Relaxed structures: Mg6SiSnGe

Films of Mg6SiSnGe with (100) faces were cut to different thicknesses. Each has the bulk's composition, and bare surfaces. Indices refer to the conventional cell of the ordered crystal (Imm2). The in-plane lattice was held at the bulk's, and all atoms relaxed.

The (100) surface of Mg6SiSnGe (Imm2), 4.6 Å film, relaxed in PBE (GPAW):
18
Lattice="6.5336 0 0 0 13.8158 0 0 0 15.3119" pbc="T T F"
Sn 3.267 2.317 6.044
Mg 1.728 13.697 6.507
Mg 4.806 13.697 6.507
Mg 1.73 4.746 6.572
Mg 4.804 4.746 6.572
Ge 3.267 11.452 6.64
Si 3.267 6.954 6.762
Mg 1.751 9.189 6.9
Mg 4.783 9.189 6.9
Mg 1.516 2.281 8.412
Mg 5.017 2.281 8.412
Si 0 0.046 8.55
Ge 0 4.544 8.671
Mg 1.537 11.654 8.74
Mg 4.997 11.654 8.74
Mg 1.539 6.789 8.805
Mg 4.994 6.789 8.805
Sn 0 9.225 9.268

The (100) surface of Mg6SiSnGe (Imm2), 6.9 Å film, relaxed in PBE (GPAW):
27
Lattice="6.5336 0 0 0 13.8158 0 0 0 17.6237" pbc="T T F"
Sn 3.267 2.303 6.16
Ge 3.267 11.494 6.384
Si 3.267 6.928 6.46
Mg 1.817 9.194 6.548
Mg 4.717 9.194 6.548
Mg 1.759 4.715 6.635
Mg 4.775 4.715 6.635
Mg 1.744 13.723 6.659
Mg 4.789 13.723 6.659
Mg 1.693 2.295 8.812
Mg 4.841 2.295 8.812
Ge 0 4.637 8.812
Mg 1.785 6.901 8.812
Mg 4.748 6.901 8.812
Sn 0 9.209 8.812
Mg 1.774 11.526 8.812
Mg 4.76 11.526 8.812
Si 0 13.786 8.812
Mg 1.759 4.715 10.989
Mg 4.775 4.715 10.989
Mg 1.744 13.723 10.965
Mg 4.789 13.723 10.965
Mg 1.817 9.194 11.076
Mg 4.717 9.194 11.076
Si 3.267 6.928 11.164
Ge 3.267 11.494 11.24
Sn 3.267 2.303 11.464

The (100) surface of Mg6SiSnGe (Imm2), 9.2 Å film, relaxed in PBE (GPAW):
36
Lattice="6.5336 0 0 0 13.8158 0 0 0 19.9356" pbc="T T F"
Sn 3.267 2.308 6.172
Ge 3.267 11.471 6.537
Mg 1.755 4.747 6.631
Mg 4.779 4.747 6.631
Si 3.267 6.944 6.622
Mg 1.8 9.188 6.645
Mg 4.734 9.188 6.645
Mg 1.745 13.697 6.627
Mg 4.789 13.697 6.627
Mg 1.582 2.292 8.664
Mg 4.952 2.292 8.664
Ge 0 4.624 8.721
Si 0 13.798 8.702
Mg 1.711 6.875 8.887
Mg 4.822 6.875 8.887
Sn 0 9.21 8.855
Mg 1.692 11.556 8.851
Mg 4.842 11.556 8.851
Mg 1.555 13.783 11.049
Mg 4.978 13.783 11.049
Sn 3.267 2.302 11.081
Mg 1.575 4.649 11.085
Mg 4.959 4.649 11.085
Si 3.267 6.89 11.234
Ge 3.267 11.532 11.215
Mg 1.685 9.2 11.272
Mg 4.849 9.2 11.272
Si 0 0.036 13.314
Mg 1.467 2.28 13.291
Mg 5.067 2.28 13.291
Mg 1.522 6.789 13.309
Mg 5.012 6.789 13.309
Mg 1.512 11.655 13.305
Mg 5.021 11.655 13.305
Ge 0 4.564 13.398
Sn 0 9.216 13.764
